Relaxed structures: InGa3As4

In InGa3As4, one As atom in 16 (site 3 of 4) was replaced by Ge or Te. All runs used one cell of 32 atoms, in which the atoms and the lattice relaxed.

Ge substituting for As (site 3 of 4) in InGa3As4 (Pm), 1 in 16, relaxed in r2SCAN:
32
Lattice="6.7464 0 7.048 -6.7469 0 7.0484 -6.7467 -8.1183 0.0002" pbc="T T T"
As -4.293 -6.105 1.066
In -3.352 -4.068 2.37
As -0.75 0 2.364
Ga -6.742 -4.067 4.74
Ga 0.005 -4.052 4.74
Ga 0.036 0 4.738
As -4.267 -4.063 4.814
As -4.269 0 4.797
Ge 2.46 0 4.823
Ga -3.362 -6.119 5.838
Ga 3.385 -2 5.837
Ga -10.125 -6.087 5.869
As -7.652 -6.093 5.862
As -0.875 -6.08 5.87
Ga -3.379 -2.031 5.869
As -0.906 -2.025 5.862
As -4.293 -6.07 8.094
As -4.293 -2.014 8.114
As 2.453 -2.049 8.094
Ga -6.743 -6.084 8.177
Ga 0.004 -6.098 8.193
Ga -6.742 -2.02 8.193
Ga 0.004 -2.034 8.177
As -7.471 -4.058 9.41
In -3.352 -4.05 9.418
As -0.725 -4.06 9.409
As -0.717 0 9.392
In 3.375 0 9.389
In -3.346 0 9.468
Ga 0.001 0 11.777
As -4.267 -4.055 11.862
As -0.876 -2.039 12.918

Ge substituting for As (site 3 of 4) in InGa3As4 (Pm), 1 in 16, relaxed in PBEsol:
32
Lattice="6.7314 0 7.0354 -6.7298 0 7.0337 -6.7306 -8.092 -0.0008" pbc="T T T"
As -4.282 -6.088 1.062
In -3.344 -4.058 2.37
As -0.752 0 2.361
Ga -6.724 -4.056 4.728
Ga 0.006 -4.036 4.729
Ga 0.033 0 4.727
As -4.256 -4.055 4.806
As -4.259 0 4.786
Ge 2.453 0 4.815
As -7.634 -6.075 5.848
Ga -3.346 -6.101 5.828
As -0.904 -2.017 5.849
Ga 3.385 -1.991 5.828
Ga -10.1 -6.065 5.854
As -0.869 -6.06 5.858
Ga -3.37 -2.027 5.855
As -4.281 -6.046 8.076
As -4.281 -2.004 8.097
As 2.45 -2.046 8.077
Ga -6.727 -6.064 8.157
Ga 0.003 -6.079 8.177
Ga -6.727 -2.013 8.176
Ga 0.003 -2.028 8.158
As -7.453 -4.045 9.391
In -3.343 -4.034 9.404
As -0.722 -4.047 9.392
As -0.714 0 9.374
In 3.364 0 9.372
In -3.335 0 9.455
As -4.255 -4.037 11.84
Ga 0.003 0 11.753
As -0.868 -2.032 12.893

Ge substituting for As (site 3 of 4) in InGa3As4 (Pm), 1 in 16, relaxed in r2SCAN+D3(BJ):
32
Lattice="6.7149 0 7.0165 -6.7156 0 7.0172 -6.7153 -8.0708 0.0003" pbc="T T T"
As -4.274 -6.07 1.059
In -3.335 -4.046 2.362
As -0.747 0 2.355
Ga -6.71 -4.044 4.719
Ga 0.005 -4.027 4.718
Ga 0.034 0 4.716
As -4.248 -4.041 4.793
As -4.251 0 4.775
Ge 2.447 0 4.802
Ga -10.078 -6.051 5.842
As -7.618 -6.058 5.836
Ga -3.344 -6.084 5.812
As -0.871 -6.044 5.845
Ga -3.362 -2.02 5.842
As -0.903 -2.013 5.836
Ga 3.372 -1.987 5.812
Ga -6.712 -6.049 8.139
As -4.274 -6.032 8.056
As -4.274 -2.001 8.075
Ga 0.003 -2.022 8.139
As 2.441 -2.038 8.056
Ga 0.003 -6.063 8.155
Ga -6.712 -2.008 8.156
In 3.359 0 9.348
As -7.435 -4.034 9.369
In -3.335 -4.025 9.379
As -0.72 -4.037 9.369
In -3.329 0 9.43
As -0.713 0 9.352
Ga 0 0 11.724
As -4.249 -4.03 11.81
As -0.872 -2.027 12.861

Ge substituting for As (site 3 of 4) in InGa3As4 (Pm), 1 in 16, relaxed in HSE06:
32
Lattice="6.7494 0 7.0566 -6.7546 0 7.0615 -6.752 -8.1567 0.0025" pbc="T T T"
As -4.293 -6.132 1.079
In -3.36 -4.085 2.37
As -0.756 0 2.365
Ga -6.75 -4.085 4.749
Ga 0.002 -4.072 4.746
Ga 0.028 0 4.744
As -4.268 -4.076 4.822
As -4.271 0 4.806
Ge 2.464 0 4.831
Ga -3.367 -6.14 5.842
Ga 3.385 -2.017 5.839
Ga -10.136 -6.118 5.88
As -7.656 -6.121 5.874
As -0.874 -6.108 5.879
Ga -3.384 -2.038 5.878
As -0.904 -2.036 5.871
As -4.295 -6.101 8.115
As 2.457 -2.056 8.113
As -4.295 -2.025 8.138
Ga -6.752 -6.112 8.196
Ga -0.001 -6.126 8.21
Ga -6.753 -2.03 8.212
Ga 0 -2.044 8.193
As -7.485 -4.077 9.425
In -3.363 -4.072 9.429
As -0.733 -4.08 9.423
As -0.722 0 9.406
In 3.37 0 9.399
In -3.35 0 9.471
Ga -0.006 0 11.797
As -4.27 -4.081 11.881
As -0.877 -2.049 12.938

Te substituting for As (site 3 of 4) in InGa3As4 (Pm), 1 in 16, relaxed in r2SCAN:
32
Lattice="6.7661 0 7.1166 -6.7553 0 7.1064 -6.7607 -8.2193 -0.0051" pbc="T T T"
As -4.309 -6.132 1.063
As -0.743 0 2.339
In -3.339 -4.118 2.389
Ga -6.765 -4.122 4.762
As -4.277 -4.083 4.833
Ga -0.004 -4.097 4.767
As -4.275 0 4.84
Ga -0.232 0 4.759
Te 2.5 0 4.846
Ga -10.164 -6.17 5.908
As -7.67 -6.142 5.924
As -0.838 -6.142 5.93
As -0.91 -2.077 5.929
Ga -3.404 -2.049 5.914
Ga -3.292 -5.973 6.026
Ga 3.469 -2.246 6.031
Ga -6.758 -6.155 8.249
As -4.294 -6.147 8.215
As -4.304 -2.088 8.174
As 2.466 -2.072 8.22
Ga -0.002 -6.151 8.277
Ga -6.762 -2.068 8.272
Ga 0.003 -2.064 8.254
In -3.269 0 9.274
As -7.466 -4.117 9.485
In -3.333 -4.101 9.5
As -0.705 -4.102 9.49
As -0.667 0 9.475
In 3.392 0 9.486
As -4.271 -4.136 11.944
Ga -0.008 0 11.892
As -0.833 -2.077 13.042

Te substituting for As (site 3 of 4) in InGa3As4 (Pm), 1 in 16, relaxed in PBEsol:
32
Lattice="6.7454 0 7.0971 -6.736 0 7.0882 -6.7407 -8.2007 -0.0045" pbc="T T T"
As -4.297 -6.115 1.063
As -0.739 0 2.332
In -3.329 -4.107 2.382
Ga -6.746 -4.113 4.749
Ga -0.229 0 4.746
As -4.264 -4.073 4.819
Ga -0.005 -4.088 4.754
As -4.262 0 4.829
Te 2.492 0 4.837
Ga -10.132 -6.156 5.894
As -7.647 -6.126 5.907
As -0.832 -6.131 5.911
As -0.906 -2.074 5.912
Ga -3.392 -2.044 5.898
Ga -3.281 -5.963 6.008
Ga 3.46 -2.238 6.012
Ga -6.744 -6.142 8.227
As -4.284 -6.136 8.196
Ga -6.747 -2.064 8.25
As -4.293 -2.085 8.156
Ga -0.003 -2.059 8.232
As 2.457 -2.065 8.2
Ga -0.007 -6.137 8.254
In -3.264 0 9.256
As -7.445 -4.108 9.46
In -3.324 -4.094 9.475
As -0.704 -4.093 9.464
As -0.666 0 9.452
In 3.382 0 9.463
As -4.26 -4.127 11.911
Ga -0.009 0 11.86
As -0.827 -2.07 13.004

Te substituting for As (site 3 of 4) in InGa3As4 (Pm), 1 in 16, relaxed in r2SCAN+D3(BJ):
32
Lattice="6.7328 0 7.0783 -6.7214 0 7.0675 -6.7271 -8.1797 -0.0054" pbc="T T T"
As -4.289 -6.101 1.057
As -0.737 0 2.327
In -3.32 -4.098 2.376
Ga -6.731 -4.102 4.736
Ga -0.004 -4.077 4.742
Ga -0.23 0 4.734
As -4.257 -4.064 4.806
As -4.255 0 4.815
Te 2.485 0 4.821
Ga -10.113 -6.14 5.874
As -7.632 -6.111 5.891
As -0.833 -6.114 5.896
As -0.905 -2.068 5.896
Ga -3.386 -2.04 5.88
Ga -3.275 -5.946 5.99
Ga 3.452 -2.234 5.995
As -4.283 -2.078 8.13
Ga -6.724 -6.126 8.204
As -4.273 -6.119 8.17
Ga -0.002 -6.122 8.232
Ga -6.729 -2.058 8.226
Ga 0.003 -2.054 8.21
As 2.454 -2.061 8.175
In -3.251 0 9.225
As -7.427 -4.097 9.433
In -3.315 -4.082 9.449
As -0.7 -4.083 9.439
As -0.661 0 9.426
In 3.377 0 9.436
Ga -0.007 0 11.828
As -4.251 -4.116 11.879
As -0.828 -2.066 12.969

Te substituting for As (site 3 of 4) in InGa3As4 (Pm), 1 in 16, relaxed in HSE06:
32
Lattice="6.759 0 7.1324 -6.7553 0 7.1288 -6.7572 -8.2658 -0.0018" pbc="T T T"
As -4.299 -6.168 1.071
As -0.741 0 2.348
In -3.341 -4.141 2.392
Ga -6.771 -4.145 4.781
As -4.273 -4.106 4.842
Ga -0.013 -4.121 4.783
As -4.271 0 4.849
Ga -0.242 0 4.777
Te 2.499 0 4.857
Ga -10.164 -6.205 5.926
As -7.663 -6.176 5.944
As -0.836 -6.177 5.946
Ga -3.407 -2.061 5.928
As -0.906 -2.09 5.946
Ga -3.296 -6.009 6.039
Ga 3.461 -2.257 6.04
As -4.289 -6.183 8.242
As -4.297 -2.098 8.202
As 2.468 -2.083 8.243
Ga -6.764 -6.19 8.28
Ga -0.009 -6.186 8.304
Ga -6.767 -2.079 8.302
Ga -0.006 -2.076 8.282
In -3.278 0 9.305
As -7.467 -4.139 9.513
In -3.339 -4.125 9.523
As -0.71 -4.127 9.515
As -0.674 0 9.501
In 3.385 0 9.505
Ga -0.022 0 11.926
As -4.271 -4.159 11.972
As -0.834 -2.089 13.077
